Relaxed structures: Cr

In pure Cr, one Cr atom in 32 (14-fold site) was replaced by Nb, Hf or Ta. All runs used one cell of 32 atoms, in which the atoms and the lattice relaxed.

Cr (Pm-3n), relaxed in HISS:
{"group": "Pm-3n", "cell": {"a": 4.461}, "sites": [["Cr", "2a", 0, 0, 0], ["Cr", "6d", 0, 0.25, 0.5]]}

Nb substituting for Cr (14-fold site) in Cr (Pm-3n), 1 in 32, relaxed in r2SCAN:
{"group": "I-4m2", "cell": {"a": 9.072, "c": 9.08}, "sites": [["Cr", "2b", 0, 0, 0.5], ["Cr", "2c", 0, 0.5, 0.25], ["Cr", "2d", 0, 0.5, 0.75], ["Cr", "4e", 0, 0, 0.2603], ["Cr", "4f", 0, 0.5, 0.0018], ["Cr", "8i", 0, 0.2509, 0.3746], ["Cr", "8i", 0, 0.257, 0.8713], ["Cr", "16j", 0.1253, 0.2502, 0.6243], ["Cr", "16j", 0.1262, 0.2532, 0.1252], ["Nb", "2a", 0, 0, 0]]}

Nb substituting for Cr (14-fold site) in Cr (Pm-3n), 1 in 32, relaxed in PBEsol:
{"group": "I-4m2", "cell": {"a": 9.028, "c": 9.037}, "sites": [["Cr", "2b", 0, 0, 0.5], ["Cr", "2c", 0, 0.5, 0.25], ["Cr", "2d", 0, 0.5, 0.75], ["Cr", "4e", 0, 0, 0.2597], ["Cr", "4f", 0, 0.5, 0.0016], ["Cr", "8i", 0, 0.2508, 0.3746], ["Cr", "8i", 0, 0.2568, 0.8714], ["Cr", "16j", 0.1251, 0.25, 0.6244], ["Cr", "16j", 0.1261, 0.2533, 0.1251], ["Nb", "2a", 0, 0, 0]]}

Nb substituting for Cr (14-fold site) in Cr (Pm-3n), 1 in 32, relaxed in HSE06:
{"group": "I-4m2", "cell": {"a": 9.009, "c": 9.018}, "sites": [["Cr", "2b", 0, 0, 0.5], ["Cr", "2c", 0, 0.5, 0.25], ["Cr", "2d", 0, 0.5, 0.75], ["Cr", "4e", 0, 0, 0.2627], ["Cr", "4f", 0, 0.5, 0.0025], ["Cr", "8i", 0, 0.2512, 0.3745], ["Cr", "8i", 0, 0.2578, 0.8713], ["Cr", "16j", 0.1263, 0.251, 0.6245], ["Cr", "16j", 0.1267, 0.2533, 0.1251], ["Nb", "2a", 0, 0, 0]]}

Hf substituting for Cr (14-fold site) in Cr (Pm-3n), 1 in 32, relaxed in r2SCAN:
{"group": "I-4m2", "cell": {"a": 9.087, "c": 9.105}, "sites": [["Cr", "2b", 0, 0, 0.5], ["Cr", "2c", 0, 0.5, 0.25], ["Cr", "2d", 0, 0.5, 0.75], ["Cr", "4e", 0, 0, 0.2651], ["Cr", "4f", 0, 0.5, 0.0025], ["Cr", "8i", 0, 0.2512, 0.3743], ["Cr", "8i", 0, 0.2594, 0.8704], ["Cr", "16j", 0.1254, 0.2505, 0.624], ["Cr", "16j", 0.1264, 0.2541, 0.125], ["Hf", "2a", 0, 0, 0]]}

Hf substituting for Cr (14-fold site) in Cr (Pm-3n), 1 in 32, relaxed in PBEsol:
{"group": "I-4m2", "cell": {"a": 9.041, "c": 9.065}, "sites": [["Cr", "2b", 0, 0, 0.5], ["Cr", "2c", 0, 0.5, 0.25], ["Cr", "2d", 0, 0.5, 0.75], ["Cr", "4e", 0, 0, 0.2642], ["Cr", "4f", 0, 0.5, 0.0023], ["Cr", "8i", 0, 0.2512, 0.3744], ["Cr", "8i", 0, 0.2591, 0.8706], ["Cr", "16j", 0.1252, 0.2501, 0.6241], ["Cr", "16j", 0.1263, 0.2542, 0.125], ["Hf", "2a", 0, 0, 0]]}

Hf substituting for Cr (14-fold site) in Cr (Pm-3n), 1 in 32, relaxed in HSE06:
{"group": "I-4m2", "cell": {"a": 9.03, "c": 9.045}, "sites": [["Cr", "2b", 0, 0, 0.5], ["Cr", "2c", 0, 0.5, 0.25], ["Cr", "2d", 0, 0.5, 0.75], ["Cr", "4e", 0, 0, 0.2678], ["Cr", "4f", 0, 0.5, 0.0036], ["Cr", "8i", 0, 0.2517, 0.3742], ["Cr", "8i", 0, 0.2611, 0.87], ["Cr", "16j", 0.1268, 0.2514, 0.6242], ["Cr", "16j", 0.1271, 0.2547, 0.1248], ["Hf", "2a", 0, 0, 0]]}

Ta substituting for Cr (14-fold site) in Cr (Pm-3n), 1 in 32, relaxed in r2SCAN:
{"group": "I-4m2", "cell": {"a": 9.067, "c": 9.092}, "sites": [["Cr", "2b", 0, 0, 0.5], ["Cr", "2c", 0, 0.5, 0.25], ["Cr", "2d", 0, 0.5, 0.75], ["Cr", "4e", 0, 0, 0.2624], ["Cr", "4f", 0, 0.5, 0.002], ["Cr", "8i", 0, 0.2511, 0.3746], ["Cr", "8i", 0, 0.257, 0.8711], ["Cr", "16j", 0.1254, 0.2505, 0.6242], ["Cr", "16j", 0.126, 0.2525, 0.125], ["Ta", "2a", 0, 0, 0]]}

Ta substituting for Cr (14-fold site) in Cr (Pm-3n), 1 in 32, relaxed in PBEsol:
{"group": "I-4m2", "cell": {"a": 9.024, "c": 9.05}, "sites": [["Cr", "2b", 0, 0, 0.5], ["Cr", "2c", 0, 0.5, 0.25], ["Cr", "2d", 0, 0.5, 0.75], ["Cr", "4e", 0, 0, 0.2619], ["Cr", "4f", 0, 0.5, 0.0019], ["Cr", "8i", 0, 0.2511, 0.3747], ["Cr", "8i", 0, 0.2569, 0.8712], ["Cr", "16j", 0.1252, 0.2502, 0.6243], ["Cr", "16j", 0.1259, 0.2526, 0.125], ["Ta", "2a", 0, 0, 0]]}

Ta substituting for Cr (14-fold site) in Cr (Pm-3n), 1 in 32, relaxed in HSE06:
{"group": "I-4m2", "cell": {"a": 9.006, "c": 9.032}, "sites": [["Cr", "2b", 0, 0, 0.5], ["Cr", "2c", 0, 0.5, 0.25], ["Cr", "2d", 0, 0.5, 0.75], ["Cr", "4e", 0, 0, 0.2646], ["Cr", "4f", 0, 0.5, 0.0028], ["Cr", "8i", 0, 0.2514, 0.3745], ["Cr", "8i", 0, 0.2581, 0.8711], ["Cr", "16j", 0.1263, 0.2512, 0.6244], ["Cr", "16j", 0.1265, 0.2528, 0.125], ["Ta", "2a", 0, 0, 0]]}

Ta substituting for Cr (14-fold site) in Cr (Pm-3n), 1 in 32, relaxed in HISS:
{"group": "I-4m2", "cell": {"a": 8.979, "c": 8.999}, "sites": [["Cr", "2b", 0, 0, 0.5], ["Cr", "2c", 0, 0.5, 0.25], ["Cr", "2d", 0, 0.5, 0.75], ["Cr", "4e", 0, 0, 0.2665], ["Cr", "4f", 0, 0.5, 0.004], ["Cr", "8i", 0, 0.2517, 0.3741], ["Cr", "8i", 0, 0.2588, 0.8707], ["Cr", "16j", 0.126, 0.2528, 0.1247], ["Cr", "16j", 0.1263, 0.2516, 0.6243], ["Ta", "2a", 0, 0, 0]]}
